Relaxed structures: CaNi2In2

Films of CaNi2In2 with (100) faces were cut to different thicknesses. Each has the bulk's composition, and bare surfaces. Indices refer to the conventional cell of the ordered crystal (I4/mmm). The in-plane lattice was held at the bulk's, and all atoms relaxed.

CaNi2In2 (I4/mmm), relaxed in PBEsol:
{"group": "I4/mmm", "cell": {"a": 4.308, "c": 10.388}, "sites": [["Ca", "2a", 0, 0, 0], ["In", "4d", 0, 0.5, 0.25], ["Ni", "4e", 0, 0, 0.3918]]}

The (100) surface of CaNi2In2 (I4/mmm), 4.3 Å film, relaxed in r2SCAN:
10
Lattice="10.4149 0 0 0 4.3442 0 0 0 15.1539" pbc="T T F"
In 2.326 0 6.355
In 8.089 0 6.355
Ca 5.207 2.172 6.552
Ni 1.115 2.172 6.927
Ni 9.3 2.172 6.927
Ni 4.093 0 8.227
Ni 6.322 0 8.227
Ca 0 0 8.602
In 2.882 2.172 8.799
In 7.533 2.172 8.799

The (100) surface of CaNi2In2 (I4/mmm), 4.3 Å film, relaxed in PBEsol:
10
Lattice="10.3882 0 0 0 4.3078 0 0 0 15.1539" pbc="T T F"
In 2.314 0 6.352
In 8.075 0 6.352
Ca 5.194 2.154 6.579
Ni 1.113 2.154 6.942
Ni 9.275 2.154 6.942
Ni 4.081 0 8.212
Ni 6.307 0 8.212
Ca 0 0 8.574
In 2.881 2.154 8.802
In 7.508 2.154 8.802

The (100) surface of CaNi2In2 (I4/mmm), 6.5 Å film, relaxed in r2SCAN:
15
Lattice="10.4149 0 0 0 4.3442 0 0 0 17.3078" pbc="T T F"
In 2.505 0 6.358
In 7.91 0 6.358
Ni 1.124 2.172 6.552
Ni 9.291 2.172 6.552
Ca 5.207 2.172 6.796
Ca 0 0 8.654
Ni 4.045 0 8.654
Ni 6.37 0 8.654
In 2.534 2.172 8.654
In 7.881 2.172 8.654
Ca 5.207 2.172 10.512
Ni 1.124 2.172 10.755
Ni 9.291 2.172 10.755
In 2.505 0 10.949
In 7.91 0 10.949

The (100) surface of CaNi2In2 (I4/mmm), 6.5 Å film, relaxed in PBEsol:
15
Lattice="10.3882 0 0 0 4.3078 0 0 0 17.3078" pbc="T T F"
In 2.501 0 6.368
In 7.887 0 6.368
Ni 1.122 2.154 6.57
Ni 9.266 2.154 6.57
Ca 5.194 2.154 6.832
Ca 0 0 8.654
Ni 4.034 0 8.654
Ni 6.354 0 8.654
In 2.535 2.154 8.654
In 7.853 2.154 8.654
Ca 5.194 2.154 10.476
Ni 1.122 2.154 10.738
Ni 9.266 2.154 10.738
In 2.501 0 10.94
In 7.887 0 10.94

The (100) surface of CaNi2In2 (I4/mmm), 8.6 Å film, relaxed in r2SCAN:
20
Lattice="10.4149 0 0 0 4.3442 0 0 0 19.4616" pbc="T T F"
In 2.437 0 6.33
In 7.978 0 6.33
Ni 1.115 2.172 6.636
Ni 9.3 2.172 6.636
Ca 5.207 2.172 6.744
Ni 4.061 0 8.508
Ni 6.354 0 8.508
Ca 0 0 8.717
In 2.569 2.172 8.7
In 7.846 2.172 8.7
Ca 5.207 2.172 10.744
In 2.638 0 10.762
In 7.776 0 10.762
Ni 1.147 2.172 10.954
Ni 9.268 2.172 10.954
Ca 0 0 12.718
Ni 4.093 0 12.826
Ni 6.322 0 12.826
In 2.771 2.172 13.132
In 7.644 2.172 13.132

The (100) surface of CaNi2In2 (I4/mmm), 8.6 Å film, relaxed in PBEsol:
20
Lattice="10.3882 0 0 0 4.3078 0 0 0 19.4616" pbc="T T F"
In 2.437 0 6.353
In 7.952 0 6.353
Ni 1.113 2.154 6.654
Ni 9.275 2.154 6.654
Ca 5.194 2.154 6.799
Ni 4.048 0 8.518
Ni 6.34 0 8.518
Ca 0 0 8.718
In 2.563 2.154 8.707
In 7.826 2.154 8.707
Ca 5.194 2.154 10.743
In 2.631 0 10.754
In 7.757 0 10.754
Ni 1.146 2.154 10.944
Ni 9.243 2.154 10.944
Ca 0 0 12.662
Ni 4.081 0 12.808
Ni 6.307 0 12.808
In 2.757 2.154 13.109
In 7.631 2.154 13.109
